Relaxed structures: PdCu

In PdCu, one Cu atom in 16 was replaced by Co, Ni or Ag. All runs used one cell of 32 atoms, in which the atoms and the lattice relaxed.

Co substituting for Cu in PdCu (Pm-3m), 1 in 16, spin-polarized, relaxed in PBEsol (Quantum ESPRESSO):
{"group": "Fm-3m", "cell": {"a": 11.842}, "sites": [["Co", "4a", 0, 0, 0], ["Cu", "4b", 0, 0, 0.5], ["Cu", "8c", 0.25, 0.25, 0.25], ["Cu", "24d", 0, 0.25, 0.25], ["Cu", "24e", 0, 0, 0.2507], ["Pd", "32f", 0.1242, 0.1242, 0.1242], ["Pd", "32f", 0.1252, 0.1252, 0.3748]]}

Ni substituting for Cu in PdCu (Pm-3m), 1 in 16, spin-polarized, relaxed in PBEsol (Quantum ESPRESSO):
{"group": "Fm-3m", "cell": {"a": 11.84}, "sites": [["Cu", "4b", 0, 0, 0.5], ["Cu", "8c", 0.25, 0.25, 0.25], ["Cu", "24d", 0, 0.25, 0.25], ["Cu", "24e", 0, 0, 0.2504], ["Ni", "4a", 0, 0, 0], ["Pd", "32f", 0.1243, 0.1243, 0.1243], ["Pd", "32f", 0.1252, 0.1252, 0.3748]]}

Ag substituting for Cu in PdCu (Pm-3m), 1 in 16, relaxed in PBEsol (Quantum ESPRESSO):
{"group": "Fm-3m", "cell": {"a": 11.902}, "sites": [["Ag", "4a", 0, 0, 0], ["Cu", "4b", 0, 0, 0.5], ["Cu", "8c", 0.25, 0.25, 0.25], ["Cu", "24d", 0, 0.25, 0.25], ["Cu", "24e", 0, 0, 0.2486], ["Pd", "32f", 0.1244, 0.1244, 0.3756], ["Pd", "32f", 0.1285, 0.1285, 0.1285]]}

Ag substituting for Cu in PdCu (Pm-3m), 1 in 16, relaxed in r2SCAN (VASP):
{"group": "Fm-3m", "cell": {"a": 11.992}, "sites": [["Ag", "4a", 0, 0, 0], ["Cu", "4b", 0, 0, 0.5], ["Cu", "8c", 0.25, 0.25, 0.25], ["Cu", "24d", 0, 0.25, 0.25], ["Cu", "24e", 0, 0, 0.2488], ["Pd", "32f", 0.1244, 0.1244, 0.3756], ["Pd", "32f", 0.1287, 0.1287, 0.1287]]}
